Relaxed structures: Tl3SeF

Films of Tl3SeF were cut with (010) or (100) faces. Each has the bulk's composition, and bare surfaces. Indices refer to the conventional cell of the ordered crystal (P21/m). The in-plane lattice was held at the bulk's, and all atoms relaxed.

Tl3SeF (P21/m), relaxed in PBEsol (VASP):
{"group": "P2_1/m", "cell": {"a": 7.657, "b": 4.228, "c": 8.394, "beta": 94.96}, "sites": [["F", "2e", 0.4017, 0.75, 0.3995], ["Se", "2e", 0.2371, 0.75, 0.8944], ["Tl", "2e", 0.0292, 0.75, 0.2042], ["Tl", "2e", 0.2861, 0.25, 0.5425], ["Tl", "2e", 0.3808, 0.25, 0.1502]]}

The (010) surface of Tl3SeF (P21/m), 8.4 Å film, relaxed in r2SCAN (VASP):
20
Lattice="8.8238 -0.1019 0 -0.7595 7.714 0 0 0 19.3307" pbc="T T F"
Tl 6.848 6.748 5.867
Tl 5.227 2.477 6.207
Tl 0.993 2.686 6.15
F 5.474 4.823 6.972
Se 0.427 5.449 7.004
F 3.183 2.88 7.526
Se 7.606 1.282 8.016
Tl 3.242 5.123 8.451
Tl 1.702 0.176 8.735
Tl 7.163 4.374 8.858
Tl 0.901 3.238 10.472
Tl 6.363 7.437 10.595
Tl 4.823 2.489 10.879
Se 0.458 6.33 11.315
F 4.882 4.732 11.804
Se 7.638 2.163 12.327
F 2.59 2.789 12.359
Tl 2.838 5.135 13.124
Tl 7.072 4.926 13.18
Tl 1.217 0.864 13.463

The (010) surface of Tl3SeF (P21/m), 8.4 Å film, relaxed in PBEsol (VASP):
20
Lattice="8.3862 -0.0162 0 -0.6479 7.6324 0 0 0 19.3307" pbc="T T F"
Tl 6.417 6.912 5.943
Tl 0.799 2.708 6.04
Tl 5.066 2.628 6.174
Se 0.436 5.496 6.91
F 5.146 4.956 7.007
F 2.932 2.758 7.351
Se 7.225 1.438 8.128
Tl 2.96 4.938 8.559
Tl 1.674 0.241 8.69
Tl 6.893 4.558 8.861
Tl 0.846 3.058 10.47
Tl 6.065 7.376 10.641
Tl 4.779 2.678 10.772
Se 0.513 6.178 11.203
F 4.806 4.858 11.98
F 2.592 2.661 12.324
Se 7.302 2.12 12.421
Tl 2.673 4.988 13.157
Tl 6.94 4.908 13.291
Tl 1.321 0.705 13.387

The (100) surface of Tl3SeF (P21/m), 15.2 Å film, relaxed in r2SCAN (VASP):
20
Lattice="4.2661 0 0 0 8.8237 0 0 0 27.7556" pbc="T T F"
Tl 3.2 1.365 6.804
Tl 1.067 5.171 7.717
F 3.2 3.376 8.166
Se 3.2 7.583 8.418
Tl 1.067 0.618 9.334
F 1.067 4.636 10.104
Tl 3.2 3.27 10.588
Tl 3.2 6.597 11.197
Se 1.067 8.702 12.102
Tl 3.2 1.296 13.668
Tl 1.067 6.195 14.087
Se 3.2 7.612 15.654
Tl 1.067 0.894 16.558
Tl 1.067 4.221 17.167
F 3.2 2.855 17.652
Tl 3.2 6.873 18.422
Se 1.067 8.731 19.338
F 1.067 4.114 19.589
Tl 3.2 2.32 20.039
Tl 1.067 6.126 20.952

The (100) surface of Tl3SeF (P21/m), 15.2 Å film, relaxed in PBEsol (VASP):
20
Lattice="4.2284 0 0 0 8.3862 0 0 0 27.7556" pbc="T T F"
Tl 3.171 1.22 6.841
Tl 1.057 4.857 7.83
F 3.171 3.155 8.268
Se 3.171 7.132 8.526
Tl 1.057 0.607 9.385
F 1.057 4.389 10.251
Tl 3.171 3.014 10.706
Tl 3.171 6.256 11.315
Se 1.057 8.33 12.159
Tl 3.171 1.333 13.734
Tl 1.057 5.786 14.022
Se 3.171 7.175 15.597
Tl 1.057 0.864 16.44
Tl 1.057 4.105 17.049
F 3.171 2.731 17.505
Tl 3.171 6.512 18.37
Se 1.057 8.373 19.23
F 1.057 3.964 19.488
Tl 3.171 2.262 19.925
Tl 1.057 5.9 20.915
